Relaxed structures: FeTe2

Films of FeTe2 with (001) faces were cut to different thicknesses. Each has the bulk's composition, and bare surfaces. The in-plane lattice was held at the bulk's, and all atoms relaxed.

The (001) surface of FeTe2 (Pnnm), 3.8 Å film, relaxed in PBEsol (GPAW) (doubtful):
6
Lattice="5.164 0 0 0 6.1561 0 0 0 14.9169" pbc="T T F"
Te 1.22 1.607 6.186
Te 3.944 4.549 6.186
Fe 0 0 7.45
Fe 2.582 3.078 7.467
Te 3.802 1.471 8.731
Te 1.362 4.685 8.731

The (001) surface of FeTe2 (Pnnm), 5.8 Å film, relaxed in PBEsol (GPAW) (doubtful):
9
Lattice="5.164 0 0 0 6.1561 0 0 0 16.8339" pbc="T T F"
Te 1.087 2.113 6.513
Te 4.077 4.043 6.513
Fe 0 0 6.996
Te 3.595 0.968 8.417
Fe 2.582 3.078 8.417
Te 1.569 5.188 8.417
Fe 0 0 9.838
Te 1.087 2.113 10.321
Te 4.077 4.043 10.321

The (001) surface of FeTe2 (Pnnm), 7.7 Å film, relaxed in PBEsol (GPAW) (doubtful):
12
Lattice="5.164 0 0 0 6.1561 0 0 0 18.7508" pbc="T T F"
Te 1.125 2.123 6.463
Te 4.039 4.033 6.463
Fe 0 0 6.814
Fe 2.582 3.078 8.368
Te 3.734 0.882 8.496
Te 1.43 5.274 8.496
Te 1.152 2.196 10.254
Te 4.012 3.96 10.254
Fe 0 0 10.383
Fe 2.582 3.078 11.937
Te 3.707 0.955 12.288
Te 1.457 5.201 12.288

The (001) surface of FeTe2 (Pnnm), 9.6 Å film, relaxed in PBEsol (GPAW) (doubtful):
15
Lattice="5.164 0 0 0 6.1561 0 0 0 20.6678" pbc="T T F"
Te 1.133 2.131 6.465
Te 4.031 4.025 6.465
Fe 0 0 6.812
Fe 2.582 3.078 8.408
Te 3.731 0.896 8.478
Te 1.433 5.26 8.478
Fe 0 0 10.334
Te 1.173 2.227 10.334
Te 3.991 3.929 10.334
Te 3.731 0.896 12.189
Te 1.433 5.26 12.189
Fe 2.582 3.078 12.259
Fe 0 0 13.856
Te 1.133 2.131 14.203
Te 4.031 4.025 14.203
